Relaxed structures: MoW2S4Se2

In MoW2S4Se2, every Mo atom was replaced by Ti, Zr or Nb. Each began in the structure of MoW2S4Se2, and the atoms and the lattice relaxed within its symmetry.

MoW2S4Se2 (P-3m1), unstable to distortion according to a learned potential, relaxed in rev-vdW-DF2 (VASP):
{"group": "P-3m1", "cell": {"a": 3.22, "c": 18.681}, "sites": [["Mo", "1b", 0, 0, 0.5], ["S", "2d", "1/3", "2/3", 0.2651], ["S", "2d", "1/3", "2/3", 0.5838], ["Se", "2d", "1/3", "2/3", 0.9129], ["W", "2c", 0, 0, 0.1822]]}

ZrW2S4Se2 (P-3m1), unstable to distortion according to a learned potential, relaxed in r2SCAN+rVV10 (VASP):
{"group": "P-3m1", "cell": {"a": 3.436, "c": 17.978}, "sites": [["S", "2d", "1/3", "2/3", 0.2556], ["S", "2d", "1/3", "2/3", 0.5865], ["Se", "2d", "1/3", "2/3", 0.9137], ["W", "2c", 0, 0, 0.1773], ["Zr", "1b", 0, 0, 0.5]]}

ZrW2S4Se2 (P-3m1), unstable to distortion according to a learned potential, relaxed in rev-vdW-DF2 (VASP):
{"group": "P-3m1", "cell": {"a": 3.411, "c": 17.85}, "sites": [["S", "2d", "1/3", "2/3", 0.2586], ["S", "2d", "1/3", "2/3", 0.5884], ["Se", "2d", "1/3", "2/3", 0.9156], ["W", "2c", 0, 0, 0.1781], ["Zr", "1b", 0, 0, 0.5]]}

NbW2S4Se2 (P-3m1), unstable to distortion according to a learned potential, relaxed in rev-vdW-DF2 (VASP):
{"group": "P-3m1", "cell": {"a": 3.287, "c": 18.322}, "sites": [["Nb", "1b", 0, 0, 0.5], ["S", "2d", "1/3", "2/3", 0.2631], ["S", "2d", "1/3", "2/3", 0.5862], ["Se", "2d", "1/3", "2/3", 0.9143], ["W", "2c", 0, 0, 0.1806]]}
